Monoclinic CuGaI4 from first principles

The starting structure is that of NiI2 (R-3m), with Ni replaced by equal parts of Cu and Ga in one ordered arrangement.

VASP relaxed the cell in PBE+D3(BJ), with PBE PAW potentials (Cu, Ga_d, I), a 500 eV cutoff, Gaussian smearing of 0.02 eV. A copy was also relaxed with the machine-learned potential PET-OMat-S+D3(BJ).

Computing times, on virtual CPUs of a shared server
Method | k-points | One run
PBE+D3(BJ) (VASP) | 7×7×4 | not given
r2SCAN (GPAW) | 7×7×4 | 8.7 min on 2 CPUs
PET-OMat-S+D3(BJ) | n/a | under 1 s on 1 CPU
One run is the wall time to compute the 6-atom cell from scratch, at fixed geometry with those k-points, plus any analysis of its bands, orbitals and charges, which differs between methods.

The formation energy's elemental references include the I2 molecule.

Method | Formation energy (eV/atom) | Volume per atom (Å³) | Bulk modulus (GPa) | Highest TO phonon at Γ (cm⁻¹)
PBE+D3(BJ) | −0.533 | 30.54 | 22 | 174
PET-OMat-S+D3(BJ) | −0.534 | 29.96 | 23 | 180

It has no band gap in PBE+D3(BJ).

At 0 K, PBE+D3(BJ) finds no imaginary vibration at the zone centre.

Monoclinic, C2/m (No. 12), with a = 13.511 Å, b = 3.982 Å, c = 6.911 Å, β = 99.7°
Cu 2b (0, 1/2, 0)
Ga 2c (0, 0, 1/2)
I 4i (0.3739, 0, 0.624), 4i (0.1179, 0, 0.871)

Ga has 6 I at 2.78 to 2.84 Å; Cu has 6 I at 2.79 to 2.86 Å.